Relaxed structures: Sc2InAlN4

In Sc2InAlN4, one Al atom in 4 was replaced by Zn or Ga. All runs used one cell of 32 atoms, in which the atoms and the lattice relaxed.

Zn substituting for Al in Sc2InAlN4 (C2/m), 1 in 4, relaxed in PBE (VASP):
{"group": "P-1", "cell": {"a": 7.059, "b": 7.06, "c": 8.397, "alpha": 114.15, "beta": 91.35, "gamma": 106.31}, "sites": [["Al", "1d", 0.5, 0, 0], ["Al", "2i", 0.2502, 0.5026, 0.7509], ["In", "2i", 0.1257, 0.7496, 0.1248], ["In", "2i", 0.3763, 0.2496, 0.3758], ["N", "2i", 0.0227, 0.4359, 0.1686], ["N", "2i", 0.0979, 0.3259, 0.4815], ["N", "2i", 0.1659, 0.204, 0.7842], ["N", "2i", 0.2263, 0.0634, 0.083], ["N", "2i", 0.2893, 0.9324, 0.4116], ["N", "2i", 0.3395, 0.8125, 0.7327], ["N", "2i", 0.4092, 0.6924, 0.0175], ["N", "2i", 0.4809, 0.5626, 0.332], ["Sc", "2i", 0.062, 0.8767, 0.8085], ["Sc", "2i", 0.1835, 0.6275, 0.4393], ["Sc", "2i", 0.3147, 0.3758, 0.0617], ["Sc", "2i", 0.4323, 0.125, 0.6882], ["Zn", "1b", 0, 0, 0.5]]}

Ga substituting for Al in Sc2InAlN4 (C2/m), 1 in 4, relaxed in PBE (VASP):
{"group": "P-1", "cell": {"a": 7.043, "b": 7.053, "c": 8.405, "alpha": 114.41, "beta": 91.27, "gamma": 106.34}, "sites": [["Al", "1d", 0.5, 0, 0], ["Al", "2i", 0.2513, 0.5028, 0.7515], ["Ga", "1b", 0, 0, 0.5], ["In", "2i", 0.1252, 0.7492, 0.1241], ["In", "2i", 0.3762, 0.2503, 0.3749], ["N", "2i", 0.023, 0.4362, 0.1686], ["N", "2i", 0.0945, 0.3165, 0.4814], ["N", "2i", 0.1619, 0.1969, 0.7754], ["N", "2i", 0.2266, 0.0636, 0.0822], ["N", "2i", 0.2799, 0.9348, 0.4153], ["N", "2i", 0.3405, 0.8104, 0.7316], ["N", "2i", 0.4089, 0.6915, 0.0184], ["N", "2i", 0.478, 0.5635, 0.3317], ["Sc", "2i", 0.0643, 0.875, 0.8109], ["Sc", "2i", 0.1854, 0.6248, 0.4391], ["Sc", "2i", 0.3149, 0.375, 0.0612], ["Sc", "2i", 0.4356, 0.1256, 0.6901]]}
